Computed properties of CdGa2S4 (Ama2)

This crystal was built from CdIn2Te4 (I-4) by replacing Te by S, then rearranging the Cd and In atoms into a pattern of space group Ama2, then replacing In by Ga.

The geometry is from r2SCAN (VASP, 450 eV cutoff) under symmetry constraints. Single-point runs followed with the hybrid PBE0 (VASP). Values from PBEsol (GPAW) follow a separate relaxation.

Computing times, on virtual CPUs of a shared Intel Xeon server
Method | k-points | One run
r2SCAN (VASP) | 3×4×4 | not given
r2SCAN (GPAW) | 3×4×4 | 5.9 min on 2 CPUs
PBEsol (GPAW) | 3×4×4 | 2.5 min on 2 CPUs
r2SCAN+D3(BJ) (GPAW) | 3×4×4 | 5.3 min on 2 CPUs
PBE0 (VASP) | 2×2×2 | not given
One run is the wall time to compute the 14-atom cell from scratch, at fixed geometry with those k-points, plus any analysis of its bands, orbitals and charges, which differs between methods.

The formation energy's elemental references include the S8 molecule.

The crystal is orthorhombic (Ama2). Its primitive cell in extended XYZ format, in Å:
14
Lattice="5.4833 -5.4833 0 2.7665 2.7665 5.2927 -2.7665 -2.7665 5.2927" pbc="T T T"
Cd 0 0 0.059
Cd 2.742 -2.742 0.059
Ga 2.742 -2.742 5.198
Ga 0 0 5.198
Ga 2.632 -0.11 2.636
Ga 2.852 -5.373 2.636
S 1.267 -1.474 6.584
S 4.224 -4.001 1.582
S 4.159 -6.787 3.879
S 4.045 -1.417 3.879
S 1.324 1.304 3.879
S 1.438 -4.066 3.879
S 4.216 -4.009 6.584
S 1.259 -1.482 1.582

Property | Method and value
Band gap (eV) | r2SCAN gives 1.42, PBE0 gives 2.79, PBEsol gives 0.92
Formation energy (eV/atom) | r2SCAN gives −0.792, PBEsol gives −0.659
Volume per atom (Å³) | r2SCAN gives 22.94, PBEsol gives 22.46
Harmonic-mean electron mass (m_e) | r2SCAN gives 0.248, PBEsol gives 0.213

In r2SCAN the gap is direct in this ordered cell; the valence edge is mainly S p; the conduction edge is mainly Ga s and S s.

A sample of this composition has been made, with a cell that fits I-4 (Errandonea et al., 2008).

At 0 K, the machine-learned potential PET-MAD-S 1.6 finds no imaginary vibration in a supercell of 56 atoms.